Crystal record: HfZrI3BrCl2 (P1)

This crystal was modelled from ZrI2Cl (Ama2) by making a 1 + 1 superlattice of Zr and Hf (100) planes (on the ordered crystal's own axes), then replacing 25% of the I by Br in an ordered pattern.

We optimised the atoms and lattice with plane-wave r2SCAN+D3(BJ) in VASP. We then ran the hybrid HSE06+D3(BJ) (VASP) and the hybrid HSE03 (VASP) on the result. For comparison we relaxed it with rev-vdW-DF2 (VASP).

Computing times, on virtual CPUs of a shared Intel Xeon server
Method | k-points | One run
r2SCAN+D3(BJ) (VASP) | 6×6×6 | not given
r2SCAN+D3(BJ) (GPAW) | 6×6×6 | 7.8 min on 8 CPUs
rev-vdW-DF2 (VASP) | 6×6×6 | not given
HSE03 (VASP) | 3×3×3 | not given
HSE06+D3(BJ) (VASP) | 3×3×3 | not given
One run is the wall time to compute the 8-atom cell from scratch, at fixed geometry with those k-points, plus any analysis of its bands, orbitals and charges, which differs between methods.

Spin-orbit coupling is left out of the properties listed below, though the crystal holds I. The formation energy's elemental references include the Br2 molecule and the I2 molecule. HSE03 is the screened hybrid HSE with about the range that was first printed for it, which is shorter than HSE06's. The density of states is a broadened average over interpolated bands, and can be 20% or more from the value at the Fermi level itself.

The crystal is triclinic (P1). Its primitive cell in extended XYZ format, in Å:
8
Lattice="-0.0048 -0.0361 6.2866 -7.2429 -0.235 -0.0104 3.3008 -5.9053 0.0182" pbc="T T T"
Cl 1.316 -5.799 1.547
Cl 2.206 -4.227 4.782
Hf -0.018 -0.04 6.223
Zr 0.002 -0.026 3.212
Br 0.984 -1.906 1.529
I -4.823 -0.305 4.738
I -2.8 -4.033 1.568
I -1.296 -2.109 4.725

Property | Method and value
Band gap (eV) | r2SCAN+D3(BJ) gives 0.17, HSE06+D3(BJ) gives 0.69, rev-vdW-DF2 gives 0.00, HSE03 gives 0.51
Formation energy (eV/atom) | r2SCAN+D3(BJ) gives −1.639, rev-vdW-DF2 gives −1.517
Volume per atom (Å³) | r2SCAN+D3(BJ) gives 34.22, rev-vdW-DF2 gives 33.12
Density of states within 0.4 eV of E_F (states/eV per atom) | rev-vdW-DF2 gives 0.56